Relaxed structures: PbSrFeBiO6

Hydrostatic pressure was applied to PbSrFeBiO6. The atoms and the lattice relaxed at each pressure.

PbSrFeBiO6 (F-43m), spin-polarized, not the ground state, unstable to distortion according to a learned potential, relaxed in r2SCAN (VASP) (doubtful):
{"group": "F-43m", "cell": {"a": 8.134}, "sites": [["Bi", "4a", 0, 0, 0], ["Fe", "4b", 0, 0, 0.5], ["O", "24f", 0, 0, 0.2571], ["Pb", "4d", 0.25, 0.25, 0.75], ["Sr", "4c", 0.25, 0.25, 0.25]]}

PbSrFeBiO6 (F-43m), at 3 GPa, spin-polarized, not the ground state, relaxed in PBEsol (VASP):
{"group": "F-43m", "cell": {"a": 8.067}, "sites": [["Bi", "4a", 0, 0, 0], ["Fe", "4b", 0, 0, 0.5], ["O", "24f", 0, 0, 0.2704], ["Pb", "4d", 0.25, 0.25, 0.75], ["Sr", "4c", 0.25, 0.25, 0.25]]}

PbSrFeBiO6 (F-43m), at 6 GPa, spin-polarized, not the ground state, relaxed in PBEsol (VASP):
{"group": "F-43m", "cell": {"a": 8.015}, "sites": [["Bi", "4a", 0, 0, 0], ["Fe", "4b", 0, 0, 0.5], ["O", "24f", 0, 0, 0.2698], ["Pb", "4d", 0.25, 0.25, 0.75], ["Sr", "4c", 0.25, 0.25, 0.25]]}

PbSrFeBiO6 (F-43m), at 9 GPa, spin-polarized, not the ground state, relaxed in PBEsol (VASP):
{"group": "F-43m", "cell": {"a": 7.964}, "sites": [["Bi", "4a", 0, 0, 0], ["Fe", "4b", 0, 0, 0.5], ["O", "24f", 0, 0, 0.2692], ["Pb", "4d", 0.25, 0.25, 0.75], ["Sr", "4c", 0.25, 0.25, 0.25]]}

PbSrFeBiO6 (F-43m), at 9 GPa, spin-polarized, not the ground state, relaxed in r2SCAN (VASP) (doubtful):
{"group": "F-43m", "cell": {"a": 7.993}, "sites": [["Bi", "4a", 0, 0, 0], ["Fe", "4b", 0, 0, 0.5], ["O", "24f", 0, 0, 0.2576], ["Pb", "4d", 0.25, 0.25, 0.75], ["Sr", "4c", 0.25, 0.25, 0.25]]}
